Computed properties of Co7AuIn4 (P-6m2)

Co7AuIn4 was derived from Ni7CuIn4 (P-6m2; itself made from Ni2In by substitution) by replacing Cu by Au, then replacing Ni by Co.

r2SCAN: meta-GGA DFT (VASP), gave the structure
PBEsol: plane-wave DFT (VASP), relaxed for itself
PBEsol+SOC: plane-wave DFT (VASP), at the r2SCAN geometry

Computing times, on virtual CPUs of a shared Intel Xeon server
Method | k-points | One run
r2SCAN (VASP) | 9×9×3 | 10 min on 16 CPUs
PBEsol (VASP) | 9×9×3 | 3.5 min on 6 CPUs
PBEsol+SOC (VASP) | 9×9×3 | 5.9 min on 16 CPUs
One run is the wall time to compute the 12-atom cell from scratch, at fixed geometry with those k-points, plus any analysis of its bands, orbitals and charges, which differs between methods.

A machine-learned potential finds that this structure, once disturbed, distorts and gains at least 101 meV per atom. The last r2SCAN run on this cell left a force of 0.20 eV/Å and a stress of 0.8 GPa, so it isn't at rest in the electronic state that this run found. r2SCAN tends to overstate a metal's moments. Optical values are for the mean permittivity over polarisations, from direct transitions, broadened by 0.1 eV or more, and lack excitons, local fields and phonons. They have a k-mesh of their own (12×12×4), which can leave them a few per cent off. Free electrons have Gaussian fillings of 0.2 eV here, and an assumed damping of 0.1 eV. In tests on known metals, the reflectance of orange or red light was typically 5 points off, but up to 30 in coloured ones such as copper and gold. In tests on known crystals, the index and extinction at 193 nm were typically 0.1 off, and at times 0.6. The spins were started parallel, and another order may lie lower.

The crystal is hexagonal (P-6m2). Its primitive cell in fractional coordinates:
a, b, c = 4.44, 4.44, 10.745 Å; α, β, γ = 90°, 90°, 120°
Co 0 0 0.848
Co 0 0 0.6175
Co 0.3333 0.6667 0.7516
Co 0 0 0.3825
Co 0 0 0.152
Co 0.6667 0.3333 0.5
Co 0.3333 0.6667 0.2484
Au 0.6667 0.3333 0
In 0.6667 0.3333 0.7395
In 0.3333 0.6667 0
In 0.6667 0.3333 0.2605
In 0.3333 0.6667 0.5

At 0 K, the machine-learned potential PET-OMat-S finds it unstable against strain. In r2SCAN it is unstable against its elements.

Property | r2SCAN | PBEsol | PBEsol+SOC
Formation energy (eV/atom) | 0.290 | 0.302 | n/a
Spin moment per atom (μB) | 0.97 | 0.78 | 0.81
Volume per atom (Å³) | 15.28 | 14.45 | n/a
Reflectance at 589 nm (%) | 54.7 | 56.8 | n/a
Refractive index at 589 nm | 2.36 | 2.38 | n/a
Extinction coefficient at 193 nm | 2.26 | 2.28 | n/a

It has no band gap in r2SCAN, and the states at the Fermi level are mainly Co d.